Relaxed structures: Ta7Mo

In Ta7Mo, every Mo atom was replaced by Cr or W. Each began in the structure of Ta7Mo, and the atoms and the lattice relaxed within its symmetry.

Ta7Mo (Cmmm), relaxed in LDA (VASP):
{"group": "Cmmm", "cell": {"a": 6.493, "b": 12.976, "c": 3.226}, "sites": [["Mo", "2b", 0, 0.5, 0], ["Ta", "2a", 0, 0, 0], ["Ta", "4i", 0, 0.2468, 0], ["Ta", "8q", 0.2434, 0.3775, 0.5]]}

Ta7Mo (Cmmm), relaxed in TM (VASP):
{"group": "Cmmm", "cell": {"a": 6.567, "b": 13.118, "c": 3.266}, "sites": [["Mo", "2b", 0, 0.5, 0], ["Ta", "2a", 0, 0, 0], ["Ta", "4i", 0, 0.2458, 0], ["Ta", "8q", 0.2425, 0.3778, 0.5]]}

Ta7Mo (Cmmm), relaxed in r2SCAN+rVV10 (our DFT code):
{"group": "Cmmm", "cell": {"a": 6.563, "b": 13.109, "c": 3.263}, "sites": [["Mo", "2b", 0, 0.5, 0], ["Ta", "2a", 0, 0, 0], ["Ta", "4i", 0, 0.2456, 0], ["Ta", "8q", 0.2422, 0.3779, 0.5]]}

Ta7Cr (Cmmm), relaxed in PBEsol (our DFT code):
{"group": "Cmmm", "cell": {"a": 6.482, "b": 12.946, "c": 3.218}, "sites": [["Cr", "2b", 0, 0.5, 0], ["Ta", "2a", 0, 0, 0], ["Ta", "4i", 0, 0.2463, 0], ["Ta", "8q", 0.2378, 0.38, 0.5]]}

Ta7Cr (Cmmm), relaxed in LDA (VASP):
{"group": "Cmmm", "cell": {"a": 6.437, "b": 12.858, "c": 3.195}, "sites": [["Cr", "2b", 0, 0.5, 0], ["Ta", "2a", 0, 0, 0], ["Ta", "4i", 0, 0.2468, 0], ["Ta", "8q", 0.238, 0.38, 0.5]]}

Ta7Cr (Cmmm), relaxed in r2SCAN+rVV10 (our DFT code):
{"group": "Cmmm", "cell": {"a": 6.511, "b": 13.011, "c": 3.229}, "sites": [["Cr", "2b", 0, 0.5, 0], ["Ta", "2a", 0, 0, 0], ["Ta", "4i", 0, 0.2455, 0], ["Ta", "8q", 0.2366, 0.3805, 0.5]]}

Ta7Cr (Cmmm), relaxed in HSE06 (our DFT code):
{"group": "Cmmm", "cell": {"a": 6.649, "b": 13.095, "c": 3.188}, "sites": [["Cr", "2b", 0, 0.5, 0], ["Ta", "2a", 0, 0, 0], ["Ta", "4i", 0, 0.2428, 0], ["Ta", "8q", 0.2306, 0.3821, 0.5]]}

Ta7W (Cmmm), relaxed in LDA (VASP):
{"group": "Cmmm", "cell": {"a": 6.492, "b": 12.984, "c": 3.232}, "sites": [["Ta", "2a", 0, 0, 0], ["Ta", "4i", 0, 0.248, 0], ["Ta", "8q", 0.2448, 0.3771, 0.5], ["W", "2b", 0, 0.5, 0]]}

Ta7W (Cmmm), relaxed in TM (VASP):
{"group": "Cmmm", "cell": {"a": 6.558, "b": 13.13, "c": 3.274}, "sites": [["Ta", "2a", 0, 0, 0], ["Ta", "4i", 0, 0.2473, 0], ["Ta", "8q", 0.2441, 0.3774, 0.5], ["W", "2b", 0, 0.5, 0]]}

Ta7W (Cmmm), relaxed in r2SCAN+rVV10 (our DFT code):
{"group": "Cmmm", "cell": {"a": 6.552, "b": 13.122, "c": 3.271}, "sites": [["Ta", "2a", 0, 0, 0], ["Ta", "4i", 0, 0.247, 0], ["Ta", "8q", 0.2438, 0.3775, 0.5], ["W", "2b", 0, 0.5, 0]]}

Ta7W (Cmmm), relaxed in HSE06 (our DFT code):
{"group": "Cmmm", "cell": {"a": 6.612, "b": 13.186, "c": 3.263}, "sites": [["Ta", "2a", 0, 0, 0], ["Ta", "4i", 0, 0.2464, 0], ["Ta", "8q", 0.2425, 0.378, 0.5], ["W", "2b", 0, 0.5, 0]]}
